Relaxed structures: HfVSi4

Films of HfVSi4 with (010) faces were cut to different thicknesses. Each has the bulk's composition, and bare surfaces. Indices refer to the conventional cell of the ordered crystal (Amm2). The in-plane lattice was held at the bulk's, and all atoms relaxed.

The (010) surface of HfVSi4 (Amm2), 3.6 Å film, relaxed in PBE:
12
Lattice="13.7959 0 0 0 3.6045 0 0 0 14.7834" pbc="T T F"
Si 13.046 1.802 5.743
Si 0.853 0 5.759
Si 3.675 1.802 6.559
Si 9.92 0 6.833
Hf 5.671 0 7.088
V 1.324 1.802 7.36
V 8.222 1.802 7.423
Hf 12.569 0 7.696
Si 3.022 0 7.951
Si 10.573 1.802 8.225
Si 7.751 0 9.024
Si 6.148 1.802 9.04

The (010) surface of HfVSi4 (Amm2), 8.9 Å film, relaxed in PBE:
30
Lattice="13.7959 0 0 0 3.6045 0 0 0 20.1336" pbc="T T F"
Si 13.333 1.802 6.289
Si 1.064 0 6.41
Hf 5.445 0 6.491
Si 10.05 0 6.515
Si 3.278 1.802 6.539
V 8.234 1.802 6.763
Hf 12.379 0 8.2
Si 6.172 1.802 8.244
Si 10.223 1.802 8.229
Si 3.338 0 8.268
Si 7.817 0 8.307
V 1.456 1.802 8.404
Si 0.894 0 10.067
Hf 5.478 0 10.067
Si 10.24 0 10.067
Si 3.365 1.802 10.067
V 8.294 1.802 10.067
Si 13.089 1.802 10.067
V 1.456 1.802 11.73
Si 7.817 0 11.826
Si 3.338 0 11.866
Hf 12.379 0 11.934
Si 6.172 1.802 11.89
Si 10.223 1.802 11.905
V 8.234 1.802 13.371
Hf 5.445 0 13.642
Si 10.05 0 13.618
Si 3.278 1.802 13.594
Si 1.064 0 13.723
Si 13.333 1.802 13.845
